Relaxed structures: CoPd4Ni3

Films of CoPd4Ni3 with (11-20) faces were cut to different thicknesses. Each has the bulk's composition, and bare surfaces. Indices refer to the conventional cell of the ordered crystal (P3m1). The in-plane lattice was held at the bulk's, and all atoms relaxed.

CoPd4Ni3 (P3m1), spin-polarized, relaxed in r2SCAN:
{"group": "P3m1", "cell": {"a": 2.649, "c": 17.107}, "sites": [["Co", "1a", 0, 0, 0.0189], ["Ni", "1a", 0, 0, 0.2445], ["Ni", "1b", "1/3", "2/3", 0.1313], ["Ni", "1c", "2/3", "1/3", 0.3557], ["Pd", "1a", 0, 0, 0.4796], ["Pd", "1a", 0, 0, 0.7565], ["Pd", "1b", "1/3", "2/3", 0.618], ["Pd", "1c", "2/3", "1/3", 0.8956]]}

The (11-20) surface of CoPd4Ni3 (P3m1), 3.9 Å film, spin-polarized, relaxed in PBEsol:
24
Lattice="16.9321 0 0 0 4.5589 0 0 0 15.6321" pbc="T T F"
Pd 6.429 0.79 6.498
Pd 4.145 2.266 6.491
Pd 8.752 2.259 6.484
Pd 1.805 3.753 6.45
Ni 14.772 0.899 6.698
Ni 12.775 2.28 6.72
Co 16.691 2.316 6.735
Ni 10.825 3.664 6.705
Ni 12.778 0.011 7.816
Co 16.724 0.027 7.816
Ni 10.81 1.385 7.816
Pd 1.888 1.476 7.816
Pd 6.437 3.071 7.816
Ni 14.742 3.213 7.816
Pd 4.117 4.531 7.816
Pd 8.702 4.54 7.816
Ni 14.772 0.899 8.935
Ni 12.775 2.28 8.912
Co 16.691 2.316 8.897
Ni 10.825 3.664 8.927
Pd 6.429 0.79 9.134
Pd 4.145 2.266 9.141
Pd 8.752 2.259 9.148
Pd 1.805 3.753 9.182

The (11-20) surface of CoPd4Ni3 (P3m1), 3.9 Å film, spin-polarized, relaxed in r2SCAN:
24
Lattice="17.1069 0 0 0 4.5879 0 0 0 15.6321" pbc="T T F"
Pd 1.8 3.791 6.43
Pd 6.492 0.829 6.512
Pd 4.178 2.288 6.506
Pd 8.881 2.272 6.486
Ni 14.91 0.856 6.69
Ni 12.91 2.279 6.716
Co 16.846 2.347 6.71
Ni 10.954 3.693 6.698
Co 16.88 0.027 7.816
Ni 10.95 1.389 7.816
Pd 1.869 1.507 7.816
Pd 6.525 3.132 7.816
Ni 14.886 3.185 7.816
Pd 4.134 4.563 7.816
Pd 8.832 4.565 7.816
Ni 12.925 4.568 7.816
Ni 14.91 0.856 8.942
Ni 12.91 2.279 8.916
Co 16.846 2.347 8.922
Ni 10.954 3.693 8.934
Pd 6.492 0.829 9.121
Pd 4.178 2.288 9.126
Pd 8.881 2.272 9.146
Pd 1.8 3.791 9.202

The (11-20) surface of CoPd4Ni3 (P3m1), 5.3 Å film, spin-polarized, relaxed in PBEsol:
32
Lattice="16.9321 0 0 0 4.5589 0 0 0 16.9481" pbc="T T F"
Pd 6.417 0.689 6.418
Pd 4.167 2.239 6.412
Pd 8.717 2.238 6.427
Pd 1.823 3.77 6.408
Ni 14.784 0.997 6.821
Ni 12.76 2.32 6.877
Co 16.735 2.353 6.873
Ni 10.794 3.644 6.86
Pd 6.414 2.955 7.738
Pd 4.162 4.503 7.745
Ni 12.764 0.048 7.767
Co 16.752 0.059 7.788
Ni 10.749 1.385 7.755
Pd 1.94 1.501 7.76
Ni 14.763 3.25 7.8
Pd 8.649 4.521 7.761
Ni 14.763 0.97 9.148
Pd 6.414 0.675 9.21
Pd 4.162 2.224 9.203
Pd 8.649 2.242 9.187
Ni 12.764 2.328 9.181
Co 16.752 2.338 9.16
Ni 10.749 3.664 9.193
Pd 1.94 3.78 9.188
Ni 12.76 0.04 10.071
Co 16.735 0.073 10.076
Ni 10.794 1.364 10.089
Ni 14.784 3.277 10.127
Pd 1.823 1.491 10.54
Pd 6.417 2.969 10.53
Pd 4.167 4.518 10.536
Pd 8.717 4.517 10.521

The (11-20) surface of CoPd4Ni3 (P3m1), 5.3 Å film, spin-polarized, relaxed in r2SCAN:
32
Lattice="17.1069 0 0 0 4.5879 0 0 0 16.9481" pbc="T T F"
Pd 6.48 0.691 6.387
Pd 4.214 2.255 6.388
Pd 8.82 2.272 6.405
Pd 1.834 3.796 6.38
Ni 14.927 0.969 6.83
Ni 12.887 2.336 6.852
Co 16.913 2.367 6.867
Ni 10.895 3.682 6.865
Ni 10.858 1.393 7.737
Pd 1.965 1.516 7.748
Pd 6.487 2.966 7.733
Pd 4.211 4.53 7.744
Ni 12.88 0.053 7.774
Co 16.946 0.055 7.772
Ni 14.904 3.25 7.802
Pd 8.741 4.572 7.755
Ni 14.904 0.956 9.147
Pd 6.487 0.672 9.216
Pd 4.211 2.236 9.204
Pd 8.741 2.278 9.193
Ni 12.88 2.347 9.174
Co 16.946 2.349 9.176
Ni 10.858 3.687 9.211
Pd 1.965 3.81 9.2
Ni 12.887 0.042 10.096
Co 16.913 0.073 10.081
Ni 10.895 1.388 10.083
Ni 14.927 3.263 10.118
Pd 8.82 4.566 10.543
Pd 1.834 1.502 10.568
Pd 6.48 2.985 10.561
Pd 4.214 4.549 10.56

The (11-20) surface of CoPd4Ni3 (P3m1), 6.6 Å film, spin-polarized, relaxed in PBEsol:
40
Lattice="16.9321 0 0 0 4.5589 0 0 0 18.2642" pbc="T T F"
Pd 6.432 0.736 6.426
Pd 4.148 2.266 6.426
Pd 8.778 2.251 6.441
Pd 1.757 3.774 6.425
Ni 14.767 0.905 6.83
Co 16.667 2.328 6.848
Ni 10.85 3.659 6.831
Ni 12.785 2.286 6.858
Pd 1.895 1.501 7.724
Pd 6.44 3.002 7.7
Pd 4.148 4.531 7.694
Pd 8.689 4.537 7.714
Ni 10.797 1.424 7.847
Ni 12.773 0.022 7.874
Co 16.713 0.04 7.904
Ni 14.744 3.185 7.898
Pd 6.419 0.705 9.132
Ni 14.752 0.863 9.132
Pd 4.182 2.254 9.132
Pd 8.705 2.255 9.132
Ni 12.736 2.306 9.132
Co 16.727 2.314 9.132
Pd 1.914 3.789 9.132
Ni 10.774 3.796 9.132
Ni 12.773 0.022 10.39
Co 16.713 0.04 10.36
Ni 10.797 1.424 10.417
Ni 14.744 3.185 10.366
Pd 1.895 1.501 10.54
Pd 6.44 3.002 10.564
Pd 4.148 4.531 10.57
Pd 8.689 4.537 10.55
Ni 14.767 0.905 11.434
Ni 12.785 2.286 11.407
Co 16.667 2.328 11.416
Ni 10.85 3.659 11.433
Pd 6.432 0.736 11.838
Pd 4.148 2.266 11.838
Pd 8.778 2.251 11.823
Pd 1.757 3.774 11.84

The (11-20) surface of CoPd4Ni3 (P3m1), 6.6 Å film, spin-polarized, relaxed in r2SCAN:
40
Lattice="17.1069 0 0 0 4.5879 0 0 0 18.2642" pbc="T T F"
Pd 6.496 0.74 6.416
Pd 4.191 2.278 6.412
Pd 8.906 2.254 6.425
Pd 1.752 3.807 6.393
Ni 14.908 0.908 6.827
Co 16.835 2.356 6.839
Ni 10.969 3.69 6.815
Ni 12.918 2.312 6.85
Pd 1.908 1.518 7.706
Pd 6.516 3.023 7.688
Pd 4.181 4.554 7.682
Pd 8.793 4.552 7.7
Ni 10.927 1.441 7.83
Ni 12.91 0.008 7.866
Co 16.876 0.053 7.895
Ni 14.889 3.209 7.897
Pd 6.484 0.714 9.132
Ni 14.886 0.855 9.132
Pd 4.224 2.267 9.132
Pd 8.807 2.256 9.132
Ni 12.862 2.294 9.132
Co 16.897 2.326 9.132
Pd 1.916 3.818 9.132
Ni 10.875 3.826 9.132
Ni 12.91 0.008 10.398
Co 16.876 0.053 10.369
Ni 10.927 1.441 10.434
Ni 14.889 3.209 10.368
Pd 1.908 1.518 10.558
Pd 6.516 3.023 10.576
Pd 4.181 4.554 10.583
Pd 8.793 4.552 10.564
Ni 14.908 0.908 11.438
Ni 12.918 2.312 11.414
Co 16.835 2.356 11.425
Ni 10.969 3.69 11.449
Pd 6.496 0.74 11.848
Pd 8.906 2.254 11.839
Pd 4.191 2.278 11.852
Pd 1.752 3.807 11.871
